Relaxed structures: MgZnO2

One point defect at a time was put into strained MgZnO2: Mg vacancy; Zn-on-Mg antisite; Mg-on-Zn antisite. The perfect cell has 28 atoms. Its lattice was held, and the atoms relaxed.

MgZnO2 (R-3m), under +2.4% of biaxial strain in the (0001) plane ({111} on the underlying cubic axes), relaxed in PBEsol (Quantum ESPRESSO):
{"group": "R-3m", "cell": {"a": 3.079, "c": 14.396}, "sites": [["Mg", "3a", 0, 0, 0], ["O", "6c", 0, 0, 0.2518], ["Zn", "3b", 0, 0, 0.5]]}

A neutral Mg vacancy in MgZnO2 (R-3m), under +2.4% of biaxial strain in the (0001) plane ({111} on the underlying cubic axes), 28-atom cell, spin-polarized, relaxed in PBEsol (Quantum ESPRESSO):
{"group": "R-3", "cell": {"a": 8.147, "c": 14.396}, "sites": [["Mg", "18f", 0.0485, 0.8069, 0.6676], ["O", "6c", 0, 0, 0.2491], ["O", "18f", 0.0408, 0.8068, 0.4129], ["O", "18f", 0.0468, 0.7894, 0.9107], ["Zn", "3b", 0, 0, 0.5], ["Zn", "18f", 0.0505, 0.818, 0.1606]]}

A neutral Zn-on-Mg antisite in MgZnO2 (R-3m), under +2.4% of biaxial strain in the (0001) plane ({111} on the underlying cubic axes), 28-atom cell, relaxed in PBEsol (Quantum ESPRESSO):
{"group": "R-3", "cell": {"a": 8.147, "c": 14.396}, "sites": [["Mg", "18f", 0.0476, 0.8093, 0.6669], ["O", "6c", 0, 0, 0.2515], ["O", "18f", 0.0468, 0.8091, 0.4147], ["O", "18f", 0.0481, 0.8077, 0.9177], ["Zn", "3a", 0, 0, 0], ["Zn", "3b", 0, 0, 0.5], ["Zn", "18f", 0.0497, 0.8119, 0.166]]}

A neutral Mg-on-Zn antisite in MgZnO2 (R-3m), under +2.4% of biaxial strain in the (0001) plane ({111} on the underlying cubic axes), 28-atom cell, relaxed in PBEsol (Quantum ESPRESSO):
{"group": "R-3", "cell": {"a": 8.147, "c": 14.396}, "sites": [["Mg", "3a", 0, 0, 0], ["Mg", "3b", 0, 0, 0.5], ["Mg", "18f", 0.0462, 0.8076, 0.1678], ["O", "6c", 0, 0, 0.249], ["O", "18f", 0.0467, 0.8117, 0.9151], ["O", "18f", 0.0482, 0.8098, 0.4185], ["Zn", "18f", 0.0484, 0.8096, 0.6665]]}
